Relaxed structures: AuAlS2

In AuAlS2, every Al atom was replaced by Sc or Ga. Each began in the structure of AuAlS2, and the atoms and the lattice relaxed within its symmetry.

AuAlS2 (R-3m), relaxed in PBEsol (our DFT code):
{"group": "R-3m", "cell": {"a": 3.518, "c": 21.333}, "sites": [["Al", "3b", 0, 0, 0.5], ["Au", "3a", 0, 0, 0], ["S", "6c", 0, 0, 0.107]]}

AuAlS2 (R-3m), relaxed in SG4 (VASP):
{"group": "R-3m", "cell": {"a": 3.502, "c": 21.33}, "sites": [["Al", "3b", 0, 0, 0.5], ["Au", "3a", 0, 0, 0], ["S", "6c", 0, 0, 0.107]]}

AuAlS2 (R-3m), relaxed in LDA (GPAW):
{"group": "R-3m", "cell": {"a": 3.482, "c": 21.307}, "sites": [["Al", "3b", 0, 0, 0.5], ["Au", "3a", 0, 0, 0], ["S", "6c", 0, 0, 0.1072]]}

AuScS2 (R-3m), relaxed in PBEsol (our DFT code):
{"group": "R-3m", "cell": {"a": 3.74, "c": 21.809}, "sites": [["Au", "3a", 0, 0, 0], ["S", "6c", 0, 0, 0.1041], ["Sc", "3b", 0, 0, 0.5]]}

AuScS2 (R-3m), relaxed in SG4 (VASP):
{"group": "R-3m", "cell": {"a": 3.737, "c": 21.815}, "sites": [["Au", "3a", 0, 0, 0], ["S", "6c", 0, 0, 0.104], ["Sc", "3b", 0, 0, 0.5]]}

AuScS2 (R-3m), relaxed in LDA (GPAW):
{"group": "R-3m", "cell": {"a": 3.678, "c": 21.821}, "sites": [["Au", "3a", 0, 0, 0], ["S", "6c", 0, 0, 0.1041], ["Sc", "3b", 0, 0, 0.5]]}

AuGaS2 (R-3m), relaxed in r2SCAN (our DFT code):
{"group": "R-3m", "cell": {"a": 3.605, "c": 21.501}, "sites": [["Au", "3a", 0, 0, 0], ["Ga", "3b", 0, 0, 0.5], ["S", "6c", 0, 0, 0.1065]]}

AuGaS2 (R-3m), relaxed in SG4 (VASP):
{"group": "R-3m", "cell": {"a": 3.568, "c": 21.382}, "sites": [["Au", "3a", 0, 0, 0], ["Ga", "3b", 0, 0, 0.5], ["S", "6c", 0, 0, 0.1063]]}

AuGaS2 (R-3m), relaxed in LDA (GPAW):
{"group": "R-3m", "cell": {"a": 3.55, "c": 21.392}, "sites": [["Au", "3a", 0, 0, 0], ["Ga", "3b", 0, 0, 0.5], ["S", "6c", 0, 0, 0.1063]]}

AuScS2 (R-3m), held on the lattice of AuAlS2, relaxed in r2SCAN (our DFT code):
{"group": "R-3m", "cell": {"a": 3.541, "c": 21.428}, "sites": [["Au", "3a", 0, 0, 0], ["S", "6c", 0, 0, 0.1031], ["Sc", "3b", 0, 0, 0.5]]}

AuScS2 (R-3m), held on the lattice of AuAlS2, relaxed in PBEsol (our DFT code):
{"group": "R-3m", "cell": {"a": 3.518, "c": 21.333}, "sites": [["Au", "3a", 0, 0, 0], ["S", "6c", 0, 0, 0.1031], ["Sc", "3b", 0, 0, 0.5]]}

AuScS2 (R-3m), held on the lattice of AuAlS2, relaxed in SG4 (VASP):
{"group": "R-3m", "cell": {"a": 3.502, "c": 21.331}, "sites": [["Au", "3a", 0, 0, 0], ["S", "6c", 0, 0, 0.1029], ["Sc", "3b", 0, 0, 0.5]]}

AuScS2 (R-3m), held on the lattice of AuAlS2, relaxed in LDA (GPAW):
{"group": "R-3m", "cell": {"a": 3.482, "c": 21.307}, "sites": [["Au", "3a", 0, 0, 0], ["S", "6c", 0, 0, 0.1033], ["Sc", "3b", 0, 0, 0.5]]}
